Ge2AlTaO6 (R-3m)

This crystal was modelled from Pb2AlTaO6 (R-3; itself made from Ba2BiTaO6 by substitution) by replacing Pb by Ge.

We optimised the atoms and lattice with plane-wave PBEsol in our DFT code, keeping the symmetry. For comparison we relaxed it with the hybrid HSE06 (our DFT code), the machine-learned potential MACE-MPA-0 and r2SCAN (VASP).

Computing times, on virtual CPUs of a shared AMD EPYC server
Method | k-points | One run
PBEsol (our DFT code) | 6×6×6 | 15 s on 1 CPU
r2SCAN (VASP) | 6×6×6 | not given
HSE06 (our DFT code) | 3×3×3 | 21 s on 1 CPU
MACE-MPA-0 | n/a | 1.1 s on 1 CPU
One run is the wall time to compute the 10-atom cell from scratch, at fixed geometry with those k-points, plus any analysis of its bands, orbitals and charges, which differs between methods. Semilocal runs correct the energies, forces and stresses of HSE06 (our DFT code) for a coarse k-mesh, and a single run's time leaves them out.

A machine-learned potential finds that this structure, once disturbed, distorts and gains at least 72 meV per atom. The HSE06 k-mesh is coarse, which can put its gap about 0.05 eV off.

Property | PBEsol | HSE06 | MACE-MPA-0 | r2SCAN
Band gap (eV) | 2.23 | 3.27 | n/a | 2.54
Formation energy (eV/atom) | −2.104 | −2.053 | −2.191 | −2.226
Volume per atom (Å³) | 11.82 | 11.87 | 12.30 | 11.91
Bulk modulus (GPa) | 142 | 149 | 138 | n/a
Harmonic-mean electron mass (m_e) | 0.493 | 0.546 | n/a | 0.576
Harmonic-mean hole mass (m_e) | 0.65 | 0.69 | n/a | 0.70

In PBEsol the gap is direct; the valence edge is mainly O p and Ge s; the conduction edge is mainly Ta d and Ge p.

At 0 K, PBEsol finds it unstable, with imaginary vibration at the zone centre (down to 93i cm⁻¹).

The crystal is trigonal (R-3m). Its primitive cell in extended XYZ format, in Å:
10
Lattice="2.7511 1.5883 4.5087 -2.7511 1.5883 4.5087 0 -3.1767 4.5087" pbc="T T T"
O 1.471 0.849 5.723
O 0 -1.698 5.723
O -1.471 0.849 5.723
O -1.471 -0.849 7.803
O 1.471 -0.849 7.803
O 0 1.698 7.803
Al 0 0 0
Ta 0 0 6.763
Ge 0 0 10.83
Ge 0 0 2.696

Ta has 6 O at 1.99 Å; Al has 6 O at 1.91 Å; Ge has 3 O at 2.09 Å.